Relaxed structures: Ge2Si9C

One point defect at a time was put into Ge2Si9C: Si vacancy (site 8 of 9); Si-on-Ge antisite (site 2 of 2). The perfect cell has 48 atoms. Its lattice was held, and the atoms relaxed.

Ge2Si9C (P3m1), relaxed in PBEsol (GPAW):
{"group": "P3m1", "cell": {"a": 3.761, "c": 18.528}, "sites": [["C", "1a", 0, 0, 0.7457], ["Ge", "1a", 0, 0, 0.2507], ["Ge", "1c", "2/3", "1/3", 0.9476], ["Si", "1a", 0, 0, 0.1213], ["Si", "1a", 0, 0, 0.6426], ["Si", "1b", "1/3", "2/3", 0.299], ["Si", "1b", "1/3", "2/3", 0.4254], ["Si", "1b", "1/3", "2/3", 0.7738], ["Si", "1b", "1/3", "2/3", 0.8999], ["Si", "1c", "2/3", "1/3", 0.0771], ["Si", "1c", "2/3", "1/3", 0.4701], ["Si", "1c", "2/3", "1/3", 0.5967]]}

A neutral Si vacancy (site 8 of 9) in Ge2Si9C (P3m1), 48-atom cell, relaxed in PBEsol (GPAW):
{"group": "P3m1", "cell": {"a": 7.521, "c": 18.528}, "sites": [["C", "1b", "1/3", "2/3", 0.7507], ["C", "3d", 0.4078, 0.2039, 0.7447], ["Ge", "1b", "1/3", "2/3", 0.244], ["Ge", "1c", "2/3", "1/3", 0.9525], ["Ge", "3d", 0.1576, 0.3152, 0.942], ["Ge", "3d", 0.3319, 0.1659, 0.2521], ["Si", "1a", 0, 0, 0.3015], ["Si", "1a", 0, 0, 0.4283], ["Si", "1a", 0, 0, 0.874], ["Si", "1b", "1/3", "2/3", 0.1133], ["Si", "1b", "1/3", "2/3", 0.6493], ["Si", "1c", "2/3", "1/3", 0.0812], ["Si", "1c", "2/3", "1/3", 0.464], ["Si", "1c", "2/3", "1/3", 0.5906], ["Si", "3d", 0.0055, 0.5027, 0.2977], ["Si", "3d", 0.0058, 0.5029, 0.4249], ["Si", "3d", 0.1638, 0.3277, 0.0732], ["Si", "3d", 0.1666, 0.3333, 0.4735], ["Si", "3d", 0.1683, 0.3367, 0.6012], ["Si", "3d", 0.3304, 0.1652, 0.1221], ["Si", "3d", 0.3386, 0.1693, 0.6477], ["Si", "3d", 0.5006, 0.0011, 0.9026], ["Si", "3d", 0.5151, 0.0301, 0.7771]]}

A neutral Si-on-Ge antisite (site 2 of 2) in Ge2Si9C (P3m1), 48-atom cell, relaxed in PBEsol (GPAW):
{"group": "P3m1", "cell": {"a": 7.521, "c": 18.528}, "sites": [["C", "1c", "2/3", "1/3", 0.7468], ["C", "3d", 0.1615, 0.323, 0.7458], ["Ge", "1c", "2/3", "1/3", 0.2499], ["Ge", "3d", 0.1665, 0.333, 0.2504], ["Ge", "3d", 0.5002, 0.0003, 0.9471], ["Si", "1a", 0, 0, 0.0758], ["Si", "1a", 0, 0, 0.4691], ["Si", "1a", 0, 0, 0.5955], ["Si", "1a", 0, 0, 0.9485], ["Si", "1b", "1/3", "2/3", 0.2987], ["Si", "1b", "1/3", "2/3", 0.4254], ["Si", "1b", "1/3", "2/3", 0.7734], ["Si", "1b", "1/3", "2/3", 0.8997], ["Si", "1c", "2/3", "1/3", 0.1204], ["Si", "1c", "2/3", "1/3", 0.6438], ["Si", "3d", 0.0002, 0.5001, 0.4705], ["Si", "3d", 0.0006, 0.5003, 0.0767], ["Si", "3d", 0.1661, 0.3321, 0.6428], ["Si", "3d", 0.1664, 0.3328, 0.1209], ["Si", "3d", 0.3241, 0.162, 0.7745], ["Si", "3d", 0.3275, 0.1637, 0.9009], ["Si", "3d", 0.334, 0.167, 0.2988], ["Si", "3d", 0.3342, 0.1671, 0.4253], ["Si", "3d", 0.5002, 0.0003, 0.5974]]}
